Relaxed structures: La2YLuO6

In La2YLuO6, every Lu atom was replaced by Al or Sc. Each began in the structure of La2YLuO6, and the atoms and the lattice relaxed within its symmetry.

La2YLuO6 (Pm), unstable to distortion according to a learned potential, relaxed in PBEsol (VASP):
{"group": "Pm", "cell": {"a": 5.91, "b": 3.784, "c": 6.467, "beta": 91.2}, "sites": [["La", "1a", 0.2388, 0, 0.3274], ["La", "1a", 0.7695, 0, 0.6735], ["Lu", "1b", 0.2699, 0.5, 0.8291], ["O", "1a", 0.3416, 0, 0.6864], ["O", "1a", 0.6507, 0, 0.3232], ["O", "1a", 0.9889, 0, 0.0061], ["O", "1b", 0.0066, 0.5, 0.5041], ["O", "1b", 0.3566, 0.5, 0.1487], ["O", "1b", 0.6358, 0.5, 0.838], ["Y", "1b", 0.7416, 0.5, 0.1635]]}
